Relaxed structures: Ta

In pure Ta, every Ta atom was replaced by V, Nb or Mo. Each began in the structure of Ta, and the atoms and the lattice relaxed within its symmetry.

V (Im-3m), relaxed in LAK (VASP):
{"group": "Im-3m", "cell": {"a": 3.039}, "sites": [["V", "2a", 0, 0, 0]]}

Nb (Im-3m), relaxed in LAK (VASP):
{"group": "Im-3m", "cell": {"a": 3.381}, "sites": [["Nb", "2a", 0, 0, 0]]}
